Cubic Ba2RhTaO6 from first principles

Ba2RhTaO6 was built from Ba2RhNbO6 (Fm-3m) by replacing Nb by Ta.

Method
r2SCAN: meta-GGA DFT (our DFT code), gave the structure
HSE06: hybrid DFT (our DFT code), relaxed for itself

Computing times, on virtual CPUs of a shared AMD EPYC server
Method | k-points | One run
r2SCAN (our DFT code) | 6×6×6 | 19 s on 1 CPU
r2SCAN (VASP) | 6×6×6 | not given
rSCAN (GPAW) | 6×6×6 | not given
TASK (GPAW) | 6×6×6 | not given
HSE06 (our DFT code) | 3×3×3 | 25 s on 1 CPU
Hartree-Fock (VASP) | 3×3×3 | not given
PBEsol+DMFT (w2dynamics) | 12×12×12 | not given
One run is the wall time to compute the 10-atom cell from scratch, at fixed geometry with those k-points, plus any analysis of its bands, orbitals and charges, which differs between methods. Semilocal runs correct the energies, forces and stresses of HSE06 (our DFT code) and Hartree-Fock (VASP) for a coarse k-mesh, and a single run's time leaves them out. DMFT's k-points and times are for primitive cells, which can have fewer atoms, and one run covers its bands and all the iterations of its loop.

For the thermal conductivity, force constants were fitted to randomly displaced supercells, with k-meshes of their own, for the phonons' Boltzmann equation with three-phonon, four-phonon and isotope scattering. The crystal is perfect, ordered and at its 0 K volume, and conduction and scattering by electrons are left out. With r2SCAN or PBEsol, half of about 90 measured crystals came within a fifth and nine in ten within a factor of 2, not counting the softest and most anharmonic, for which no value is given. Heat that tunnels between modes is added, by Wigner's formula. A learned potential lacks long-range dipole forces, and is typically 10 to 25% from DFT. The HSE06 k-mesh is coarse, which can put its gap about 0.05 eV off.

Properties
Band gap (eV): r2SCAN gives 1.53, HSE06 gives 3.09
Formation energy (eV/atom): r2SCAN gives −2.735, HSE06 gives −2.592
Volume per atom (Å³): r2SCAN gives 13.29, HSE06 gives 13.15
Mean lattice thermal conductivity at 300 K (W/(m K)): r2SCAN gives 10.00

In r2SCAN the gap is direct; the valence edge is mainly Rh d and O p; the conduction edge is mainly Rh d. Hartree-Fock typically makes a semiconductor's gap 5.9 eV too wide. Hartree-Fock in the program VASP disagrees on the band gap, giving 13.12 eV. Dynamical mean-field theory (PBEsol+DMFT in w2dynamics; U = 4.5 eV and J = 0.67 eV on Rh d; a static U of 8 eV on O p) describes the paramagnet at 600 K. Such results depend on U and J, and a gap is typically 0.6 eV off. The paramagnet is an insulator, whose states are 71% Rh d just below the gap and 67% just above. It has a gap of about 2.3 eV and no large unscreened d moment.

Stability
At 0 K, r2SCAN finds no imaginary vibration at the zone centre.

Structure
The crystal is cubic (Fm-3m). Its primitive cell in POSCAR format:
Ba2RhTaO6
1.0
0 4.0504 4.0504
4.0504 0 4.0504
4.0504 4.0504 0
O Ta Rh Ba
6 1 1 2
Direct
0.7454 0.2546 0.2546
0.2546 0.7454 0.7454
0.2546 0.7454 0.2546
0.7454 0.2546 0.7454
0.2546 0.2546 0.7454
0.7454 0.7454 0.2546
0.5 0.5 0.5
0 0 0
0.25 0.25 0.25
0.75 0.75 0.75